Monoclinic Cr2Mn3B2 from first principles

The starting structure is that of Mn5C2 (C2/c), with the Mn on one of its sites replaced by Cr, and C replaced by B.

Method
VASP relaxed the atoms and the lattice in PBE, with PBE PAW potentials (B, Cr_pv, Mn_pv), a 520 eV cutoff, Gaussian smearing of 0.1 eV and 7×7×5 k-points along the computed cell's own vectors. The spins are collinear and spin–orbit coupling is left out, so no moment has an orbital part. An atom's moment is the part within a sphere round it, so the atoms' moments needn't add up to the cell's.

Computing times, on virtual CPUs of a shared server
Method | k-points | Work | Runs | Total CPU time
PBE (VASP) | 7×7×5 | 1 cell of 14 atoms, relaxed | 6 | 6.7 h
A total includes any relaxation, mostly from another method's geometry, and further runs for band edges, spin states, other properties or references, whose cells and meshes can differ.

The PBE formation energy is against the pure elements, each relaxed by the same method, and has no fitted corrections. In a test on known compounds, such values lay typically 0.05 eV per atom from measured enthalpies, and over 0.18 in one case of ten. It doesn't show whether the crystal is stable against other compounds.

Structure
The crystal is monoclinic (C2/c). Its 14-atom cell in fractional coordinates:
a, b, c = 6.15, 6.15, 5.27 Å; α, β, γ = 96.53°, 96.53°, 42.33°
B 0.7817 0.438 0.5787
B 0.562 0.2183 0.9213
B 0.2183 0.562 0.4213
B 0.438 0.7817 0.0787
Cr 0.9791 0.2102 0.9366
Cr 0.7898 0.0209 0.5634
Cr 0.0209 0.7898 0.0634
Cr 0.2102 0.9791 0.4366
Mn 0.8247 0.6217 0.3109
Mn 0.3783 0.1753 0.1891
Mn 0.1753 0.3783 0.6891
Mn 0.6217 0.8247 0.8109
Mn 0.6059 0.3941 0.25
Mn 0.3941 0.6059 0.75

Spin moments in μB, in the same order of atoms:
PBE: 0.00 0.00 0.00 0.00 0.00 0.00 0.00 0.00 0.00 0.00 0.00 0.00 0.00 0.00

Results
Net spin moment of the 14-atom cell: PBE gives 0.00 μB
Formation energy: PBE gives −0.269 eV/atom
Volume: PBE gives 9.51 Å³ per atom

In PBE the state given has no atom with a moment of 0.1 μB or more, and no gap or one of under 0.1 eV. Its spins started with sizes of 3 μB on Cr and 4 μB on Mn. The crystal was first relaxed from a start with parallel spins, and two other patterns of signs were then tried at that geometry. Both ended with much the same moments as the first. An order that wasn't tried may lie lower. The relaxation kept the symmetry of the atoms and their starting spins. Any distortions of under 0.02 Å were then averaged out.